Relaxed structures: ScIrRhGa

In ScIrRhGa, a fraction x of the Ga atoms was replaced by Al. Every composition used one cell of 12 atoms with 3 of these sites, and the atoms and the lattice relaxed.

ScIrRhGa (I-4m2), relaxed in r2SCAN (our DFT code):
{"group": "I-4m2", "cell": {"a": 4.386, "c": 6.196}, "sites": [["Ga", "2a", 0, 0, 0], ["Ir", "2c", 0, 0.5, 0.25], ["Rh", "2d", 0, 0.5, 0.75], ["Sc", "2b", 0, 0, 0.5]]}

ScIrRhGa (I-4m2), relaxed in PBEsol (our DFT code):
{"group": "I-4m2", "cell": {"a": 4.363, "c": 6.164}, "sites": [["Ga", "2a", 0, 0, 0], ["Ir", "2c", 0, 0.5, 0.25], ["Rh", "2d", 0, 0.5, 0.75], ["Sc", "2b", 0, 0, 0.5]]}

ScIrRhGa (started in I-4m2), relaxed in BEEF-vdW (VASP):
{"group": "Imm2", "cell": {"a": 4.433, "b": 4.434, "c": 6.264}, "sites": [["Ga", "2a", 0, 0, 0.5], ["Ir", "2b", 0, 0.5, 0.25], ["Rh", "2b", 0, 0.5, 0.75], ["Sc", "2a", 0, 0, 0]]}

ScIrRhGa (I-4m2), relaxed in r2SCAN+SOC (our DFT code):
{"group": "I-4m2", "cell": {"a": 4.386, "c": 6.198}, "sites": [["Ga", "2a", 0, 0, 0], ["Ir", "2d", 0, 0.5, 0.75], ["Rh", "2c", 0, 0.5, 0.25], ["Sc", "2b", 0, 0, 0.5]]}

ScIrRhGa (I-4m2), relaxed in HSE06 (our DFT code):
{"group": "I-4m2", "cell": {"a": 4.38, "c": 6.186}, "sites": [["Ga", "2b", 0, 0, 0.5], ["Ir", "2d", 0, 0.5, 0.75], ["Rh", "2c", 0, 0.5, 0.25], ["Sc", "2a", 0, 0, 0]]}

Sc3Ir3Rh3AlGa2 (Imm2), relaxed in PBEsol (our DFT code):
{"group": "Imm2", "cell": {"a": 4.362, "b": 13.087, "c": 6.164}, "sites": [["Al", "2a", 0, 0, 0.4998], ["Ga", "4d", 0, 0.3338, 0.5001], ["Ir", "2b", 0, 0.5, 0.2466], ["Ir", "4d", 0, 0.1654, 0.2518], ["Rh", "2b", 0, 0.5, 0.7526], ["Rh", "4d", 0, 0.1657, 0.7486], ["Sc", "2a", 0, 0, 0.9996], ["Sc", "4d", 0, 0.3319, 0.0002]]}

Sc3Ir3Rh3AlGa2 (Imm2), relaxed in BEEF-vdW (VASP):
{"group": "Imm2", "cell": {"a": 4.428, "b": 13.287, "c": 6.26}, "sites": [["Al", "2b", 0, 0.5, 0.5002], ["Ga", "4d", 0, 0.1661, 0.5], ["Ir", "2a", 0, 0, 0.7544], ["Ir", "4d", 0, 0.335, 0.7477], ["Rh", "2a", 0, 0, 0.2466], ["Rh", "4d", 0, 0.3346, 0.2517], ["Sc", "2b", 0, 0.5, 0.0004], ["Sc", "4d", 0, 0.1681, 0.9997]]}

Sc3Ir3Rh3AlGa2 (Imm2), relaxed in r2SCAN+SOC (our DFT code):
{"group": "Imm2", "cell": {"a": 4.384, "b": 13.152, "c": 6.197}, "sites": [["Al", "2b", 0, 0.5, 0.5002], ["Ga", "4d", 0, 0.1662, 0.4999], ["Ir", "2a", 0, 0, 0.7535], ["Ir", "4d", 0, 0.3347, 0.7482], ["Rh", "2a", 0, 0, 0.2471], ["Rh", "4d", 0, 0.3344, 0.2515], ["Sc", "2b", 0, 0.5, 0.0004], ["Sc", "4d", 0, 0.168, 0.9998]]}

Sc3Ir3Rh3AlGa2 (Imm2), relaxed in HSE06 (our DFT code):
{"group": "Imm2", "cell": {"a": 4.377, "b": 13.13, "c": 6.183}, "sites": [["Al", "2a", 0, 0, 0.4998], ["Ga", "4d", 0, 0.3338, 0.5001], ["Ir", "2b", 0, 0.5, 0.2464], ["Ir", "4d", 0, 0.1653, 0.2519], ["Rh", "2b", 0, 0.5, 0.753], ["Rh", "4d", 0, 0.1656, 0.7484], ["Sc", "2a", 0, 0, 0.9996], ["Sc", "4d", 0, 0.3321, 0.0002]]}

Sc3Ir3Rh3Al2Ga (Imm2), relaxed in PBEsol (our DFT code):
{"group": "Imm2", "cell": {"a": 4.361, "b": 13.085, "c": 6.162}, "sites": [["Al", "4d", 0, 0.3328, 0.5001], ["Ga", "2a", 0, 0, 0.4999], ["Ir", "2b", 0, 0.5, 0.7466], ["Ir", "4d", 0, 0.1678, 0.7516], ["Rh", "2b", 0, 0.5, 0.2526], ["Rh", "4d", 0, 0.1675, 0.2488], ["Sc", "2a", 0, 0, 0.9996], ["Sc", "4d", 0, 0.3347, 0.0002]]}

Sc3Ir3Rh3Al2Ga (Imm2), relaxed in r2SCAN+SOC (our DFT code):
{"group": "Imm2", "cell": {"a": 4.382, "b": 13.147, "c": 6.194}, "sites": [["Al", "4d", 0, 0.3328, 0.4999], ["Ga", "2a", 0, 0, 0.5002], ["Ir", "2b", 0, 0.5, 0.2535], ["Ir", "4d", 0, 0.1679, 0.2483], ["Rh", "2b", 0, 0.5, 0.7472], ["Rh", "4d", 0, 0.1676, 0.7513], ["Sc", "2a", 0, 0, 0.0005], ["Sc", "4d", 0, 0.3347, 0.9998]]}

ScIrRhAl (I-4m2), relaxed in r2SCAN (our DFT code):
{"group": "I-4m2", "cell": {"a": 4.382, "c": 6.189}, "sites": [["Al", "2b", 0, 0, 0.5], ["Ir", "2d", 0, 0.5, 0.75], ["Rh", "2c", 0, 0.5, 0.25], ["Sc", "2a", 0, 0, 0]]}

ScIrRhAl (I-4m2), relaxed in PBEsol (our DFT code):
{"group": "I-4m2", "cell": {"a": 4.361, "c": 6.159}, "sites": [["Al", "2a", 0, 0, 0], ["Ir", "2c", 0, 0.5, 0.25], ["Rh", "2d", 0, 0.5, 0.75], ["Sc", "2b", 0, 0, 0.5]]}

ScIrRhAl (I-4m2), relaxed in BEEF-vdW (VASP):
{"group": "I-4m2", "cell": {"a": 4.421, "c": 6.244}, "sites": [["Al", "2a", 0, 0, 0], ["Ir", "2c", 0, 0.5, 0.25], ["Rh", "2d", 0, 0.5, 0.75], ["Sc", "2b", 0, 0, 0.5]]}

ScIrRhAl (I-4m2), relaxed in r2SCAN+SOC (our DFT code):
{"group": "I-4m2", "cell": {"a": 4.381, "c": 6.189}, "sites": [["Al", "2b", 0, 0, 0.5], ["Ir", "2d", 0, 0.5, 0.75], ["Rh", "2c", 0, 0.5, 0.25], ["Sc", "2a", 0, 0, 0]]}

ScIrRhAl (I-4m2), relaxed in HSE06 (our DFT code):
{"group": "I-4m2", "cell": {"a": 4.371, "c": 6.173}, "sites": [["Al", "2b", 0, 0, 0.5], ["Ir", "2d", 0, 0.5, 0.75], ["Rh", "2c", 0, 0.5, 0.25], ["Sc", "2a", 0, 0, 0]]}
